Relaxed structures: PbSe

In PbSe, every Pb atom was replaced by Ge or Sn. Each began in the structure of PbSe, and the atoms and the lattice relaxed within its symmetry.

GeSe (Cmcm), unstable to distortion according to a learned potential, relaxed in LDA (GPAW):
{"group": "Cmcm", "cell": {"a": 3.925, "b": 10.857, "c": 3.936}, "sites": [["Ge", "4c", 0, 0.3669, 0.75], ["Se", "4c", 0, 0.1362, 0.75]]}

SnSe (Cmcm), unstable to distortion according to a learned potential, relaxed in LDA (GPAW):
{"group": "Cmcm", "cell": {"a": 4.162, "b": 11.415, "c": 4.157}, "sites": [["Se", "4c", 0, 0.141, 0.25], ["Sn", "4c", 0, 0.3779, 0.25]]}

SnSe (Cmcm), held on the lattice of PbSe, relaxed in LDA (GPAW):
{"group": "Cmcm", "cell": {"a": 4.196, "b": 11.634, "c": 4.356}, "sites": [["Se", "4c", 0, 0.1401, 0.75], ["Sn", "4c", 0, 0.3718, 0.75]]}
